Relaxed structures: VAsSiO

In VAsSiO, every V atom was replaced by Mn or Fe. Each began in the structure of VAsSiO, and the atoms and the lattice relaxed within its symmetry.

VAsSiO (Pmma), spin-polarized, unstable to distortion according to a learned potential, relaxed in r2SCAN (VASP) (doubtful):
{"group": "Pmma", "cell": {"a": 5.75, "b": 3.674, "c": 5.378}, "sites": [["As", "2f", 0.25, 0.5, 0.7604], ["O", "2e", 0.25, 0, 0.2792], ["Si", "2f", 0.25, 0.5, 0.3118], ["V", "2a", 0, 0, 0]]}

MnAsSiO (Pmma), spin-polarized, not the ground state, unstable to distortion according to a learned potential, relaxed in r2SCAN (VASP) (doubtful):
{"group": "Pmma", "cell": {"a": 5.736, "b": 3.659, "c": 5.675}, "sites": [["As", "2f", 0.25, 0.5, 0.7619], ["Mn", "2a", 0, 0, 0], ["O", "2e", 0.25, 0, 0.288], ["Si", "2f", 0.25, 0.5, 0.3399]]}
